Relaxed structures: MoReTe4

A uniaxial stress strained a sheet of MoReTe4 along a shortest lattice vector. Positive strain is tensile. The atoms and the rest of the lattice relaxed, so that the only stress is the imposed one.

A sheet of MoReTe4, +0.8% uniaxial strain along a shortest lattice vector, relaxed in PBEsol (GPAW):
6
Lattice="0 -6.1474 0 3.3747 0 0 0 0 16.8113" pbc="T T F"
Te 0 -2.028 6.4
Te 1.687 -5.156 6.812
Re 0 -3.737 8.406
Mo 1.687 -1.317 8.406
Te 1.687 -5.156 10
Te 0 -2.028 10.412

A sheet of MoReTe4, +1.6% uniaxial strain along a shortest lattice vector, relaxed in PBEsol (GPAW):
6
Lattice="0 -6.1282 0 3.4015 0 0 0 0 16.8113" pbc="T T F"
Te 0 -2.019 6.406
Te 1.701 -5.137 6.808
Re 0 -3.736 8.406
Mo 1.701 -1.312 8.406
Te 1.701 -5.137 10.003
Te 0 -2.019 10.405

A sheet of MoReTe4, +2.4% uniaxial strain along a shortest lattice vector, relaxed in PBEsol (GPAW):
6
Lattice="0 -6.108 0 3.4283 0 0 0 0 16.8113" pbc="T T F"
Te 0 -2.01 6.413
Te 1.714 -5.118 6.805
Re 0 -3.735 8.406
Mo 1.714 -1.306 8.406
Te 1.714 -5.118 10.006
Te 0 -2.01 10.398

A sheet of MoReTe4, +2.4% uniaxial strain along a shortest lattice vector, other dimensions held, relaxed in PBEsol (GPAW):
6
Lattice="0 -6.1674 0 3.4283 0 0 0 0 16.8113" pbc="T T F"
Te 0 -2.032 6.417
Te 1.714 -5.17 6.818
Re 0 -3.76 8.406
Mo 1.714 -1.322 8.406
Te 1.714 -5.17 9.993
Te 0 -2.032 10.394
